Relaxed structures: Ge4SeTe3

One point defect at a time was put into Ge4SeTe3: Se-on-Te antisite (site 1 of 2); Te vacancy (site 2 of 2); Te interstitial. The perfect cell has 24 atoms. Its lattice was held, and the atoms relaxed.

A neutral Se-on-Te antisite (site 1 of 2) in Ge4SeTe3 (Cm), 24-atom cell, relaxed in r2SCAN (VASP):
24
Lattice="0 -8.2336 0 -5.6861 4.1168 -4.3262 6.6571 4.1168 -8.7562" pbc="T T T"
Te 0.635 2.059 -10.671
Te 0.635 6.174 -10.671
Ge 0.818 4.117 -8.76
Ge 0.81 0 -8.745
Se 3.384 0 -8.401
Se 3.391 4.117 -8.413
Ge 3.481 -2.052 -6.735
Ge -2.506 -1.973 -6.662
Ge -2.506 1.973 -6.662
Ge 3.481 2.052 -6.735
Te 0.313 -2.056 -6.315
Te 0.313 2.056 -6.315
Ge 0.497 -4.117 -4.393
Ge 0.385 0 -4.413
Ge -5.62 4.117 -4.391
Ge -5.54 0 -4.323
Te -2.866 -4.117 -4.093
Se 3.09 -4.117 -4.075
Te 3.145 0 -4.145
Se -2.965 0 -3.959
Ge -2.846 -1.982 -2.25
Ge -2.846 1.982 -2.25
Te -0.011 -6.171 -1.946
Te -0.011 -2.063 -1.946

A neutral Se-on-Te antisite (site 1 of 2) in Ge4SeTe3 (Cm), 24-atom cell, relaxed in PBEsol (GPAW):
24
Lattice="0 -8.1871 0 -5.6595 4.0936 -4.3001 6.251 4.0936 -8.2105" pbc="T T T"
Ge 0.616 0 -12.49
Ge 3.373 2.123 -10.395
Ge 3.373 6.064 -10.395
Te 0.333 2.045 -10.242
Te 0.333 6.143 -10.242
Ge 0.53 0 -8.286
Ge 0.539 4.094 -8.306
Se 3.147 4.094 -8.059
Se 3.138 0 -8.047
Ge -2.667 -1.951 -6.411
Ge -2.667 1.951 -6.411
Ge 3.178 -2.042 -6.331
Ge 3.178 2.042 -6.331
Te 0.14 -2.042 -6.075
Te 0.14 2.042 -6.075
Ge -5.538 0 -4.229
Te -2.861 -4.094 -4.058
Ge 0.354 -4.094 -4.131
Ge 0.214 0 -4.132
Se -2.932 0 -3.957
Se 2.974 -4.094 -3.918
Te 2.996 0 -3.944
Te -0.059 -6.131 -1.901
Te -0.059 -2.056 -1.901

A neutral Te vacancy (site 2 of 2) in Ge4SeTe3 (Cm), 24-atom cell, relaxed in r2SCAN (VASP):
23
Lattice="0 -8.2336 0 -5.6861 4.1168 -4.3262 6.6571 4.1168 -8.7562" pbc="T T T"
Ge 1.104 4.196 -12.089
Te 0.664 1.941 -10.611
Ge 1.847 5.411 -9.92
Ge 0.799 -0.761 -8.777
Ge 6.548 4.111 -8.754
Se 3.421 4.145 -8.412
Te 3.353 -0.008 -8.331
Ge -2.826 1.941 -6.66
Ge 3.636 -2.194 -6.607
Ge -2.597 -1.996 -6.615
Ge 3.046 2.147 -6.615
Te 0.201 -2.036 -6.311
Te 0.351 2.043 -6.347
Ge 0.393 -4.189 -4.413
Ge 0.283 0.003 -4.277
Te -2.929 -4.129 -4.123
Te 3.046 -0.003 -4.1
Se 2.938 -4.13 -4.008
Se -3.011 -0.105 -3.938
Ge -2.731 1.934 -2.475
Ge -2.761 -2.072 -2.204
Te 0.031 -2.096 -1.973
Te -0.155 -6.151 -1.806

A neutral Te vacancy (site 2 of 2) in Ge4SeTe3 (Cm), 24-atom cell, relaxed in PBEsol (GPAW):
23
Lattice="0 -8.1871 0 -5.6595 4.0936 -4.3001 6.251 4.0936 -8.2105" pbc="T T T"
Ge 0.774 4.152 -11.845
Ge 3.397 2.043 -10.318
Te 0.317 1.975 -10.099
Ge 1.323 5.363 -9.497
Ge 0.499 -0.571 -8.376
Ge 6.054 -4.047 -8.038
Te 3.139 -0.012 -7.992
Se 3.104 4.109 -8.043
Ge -2.685 -1.984 -6.381
Ge -2.856 1.926 -6.395
Ge 3.233 -2.169 -6.172
Ge 2.829 2.145 -6.24
Te 0.12 1.961 -6.059
Te 0.1 -2.066 -6.012
Ge 0.225 -4.166 -4.102
Te -2.933 -4.101 -4.077
Se -2.874 -0.114 -3.994
Ge 0.154 -0.036 -4.009
Te 2.941 -0.029 -3.9
Se 2.846 -4.122 -3.85
Ge -2.754 1.915 -2.453
Te -0.07 -2.131 -1.799
Te -0.132 -6.122 -1.718

A neutral Te interstitial in Ge4SeTe3 (Cm), 24-atom cell, relaxed in r2SCAN (VASP) (doubtful: the cells may differ in a second way, such as a distortion that only some of them made, so their differences needn't come from the stated change):
25
Lattice="0 -8.2336 0 -5.6861 4.1168 -4.3262 6.6571 4.1168 -8.7562" pbc="T T T"
Te 0.734 2.001 -10.878
Te 0.734 6.233 -10.878
Ge 3.579 -2.076 -10.493
Ge 3.579 2.076 -10.493
Te -2.181 4.117 -8.905
Se 3.707 4.117 -8.73
Ge 6.301 -4.117 -8.507
Ge 0.377 0 -8.517
Te 3.373 0 -8.488
Ge 6.194 0 -8.465
Ge 0.553 4.117 -8.502
Ge -2.615 -2.302 -6.554
Te 0.529 -2.11 -6.594
Te 0.529 2.11 -6.594
Ge -2.615 2.302 -6.554
Ge 3.358 -2.191 -6.355
Ge 3.358 2.191 -6.355
Te -1.911 0 -5.22
Se 3.426 -4.117 -4.551
Te -2.583 -4.117 -4.425
Ge 0.22 -4.117 -4.177
Ge 0.549 0 -4.033
Se -3.568 0 -3.384
Te 0.242 -6.157 -2.207
Te 0.242 -2.076 -2.207

A neutral Te interstitial in Ge4SeTe3 (Cm), 24-atom cell, relaxed in PBEsol (GPAW) (doubtful: the cells may differ in a second way, such as a distortion that only some of them made, so their differences needn't come from the stated change):
25
Lattice="0 -8.1871 0 -5.6595 4.0936 -4.3001 6.251 4.0936 -8.2105" pbc="T T T"
Te 0.405 1.963 -10.359
Te 0.405 6.224 -10.359
Ge 3.282 -1.976 -10.033
Ge 3.282 1.976 -10.033
Te -2.336 4.094 -8.611
Ge 0.108 0 -8.218
Ge 0.444 4.094 -8.219
Se 3.347 4.094 -8.176
Ge 6.016 -4.094 -8.079
Te 3.026 0 -8.014
Ge 5.845 0 -8.049
Ge -2.723 -2.303 -6.374
Ge -2.723 2.303 -6.374
Te 0.306 -2.118 -6.237
Te 0.306 2.118 -6.237
Ge 3.139 -2.259 -6.072
Ge 3.139 2.259 -6.072
Te -1.981 0 -5.092
Te -2.742 -4.094 -4.163
Se 3.083 -4.094 -4.164
Ge 0.13 -4.094 -4.068
Ge 0.471 0 -3.916
Se -3.63 0 -3.227
Te 0.089 -6.114 -2.02
Te 0.089 -2.073 -2.02
